Magnetic moments of Gd2Ni2Cd (P4/mbm)

The starting structure is that of Sc2Ni2Sn (P4/mbm), with Sc replaced by Gd, and Sn replaced by Cd.

Method
VASP relaxed the atoms and the lattice in PBE+U, with PBE PAW potentials (Ni_pv, Cd, Gd), a 520 eV cutoff, Gaussian smearing of 0.1 eV, U = 6 eV on Gd f and 4×4×7 k-points along the computed cell's own vectors. The spins are collinear and spin–orbit coupling is left out, so no moment has an orbital part. An atom's moment is the part within a sphere round it, so the atoms' moments needn't add up to the cell's. In a test, a search of spin orders like the one below ended with antiparallel spins for three in four known antiferromagnets, and with parallel ones for seven in eight ferromagnets.

Computing times, on virtual CPUs of a shared server
Method | k-points | Work | Runs | Total CPU time
PBE+U (VASP) | 4×4×7 | 1 cell of 10 atoms, relaxed | 7 | 23 h
A total includes any relaxation, mostly from another method's geometry, and further runs for band edges, spin states, other properties or references, whose cells and meshes can differ.

The PBE+U formation energy is against the pure elements, each relaxed by the same method, and has no fitted corrections. In a test on known compounds, such values lay typically 0.05 eV per atom from measured enthalpies, and over 0.18 in one case of ten. It doesn't show whether the crystal is stable against other compounds.

Structure
The crystal is tetragonal (P4/mbm). Its 10-atom cell in extended XYZ format, in Å:
10
Lattice="7.3933 0 0 0 7.3933 0 0 0 3.7746" pbc="T T T"
Ni 2.833 6.53 0
Ni 0.863 2.833 0
Ni 6.53 4.56 0
Ni 4.56 0.863 0
Cd 0 0 0
Cd 3.697 3.697 0
Gd 1.302 4.999 1.887
Gd 2.395 1.302 1.887
Gd 4.999 6.091 1.887
Gd 6.091 2.395 1.887

Spin moments in μB, in the same order of atoms:
PBE+U: −0.09 −0.09 −0.09 −0.09 0.01 0.01 6.96 6.96 6.96 6.96

Results
Net spin moment of the 10-atom cell: PBE+U gives 29.27 μB
Formation energy: PBE+U gives −0.381 eV/atom
Volume: PBE+U gives 20.63 Å³ per atom

In PBE+U the state given has parallel spins, and no gap or one of under 0.1 eV. Its spins started with sizes of 1.5 μB on Ni and 7 μB on Gd. The crystal was first relaxed from a start with the spin of Gd opposed to those of the 3d metals, and two other patterns of signs were then tried at that geometry. The first state is the one given. The nearest other had antiparallel spins that cancel, and lay 7 meV per atom of Gd above it. So small a difference leaves the true order open. The relaxation kept the symmetry of the atoms and their starting spins. Any distortions of under 0.02 Å were then averaged out.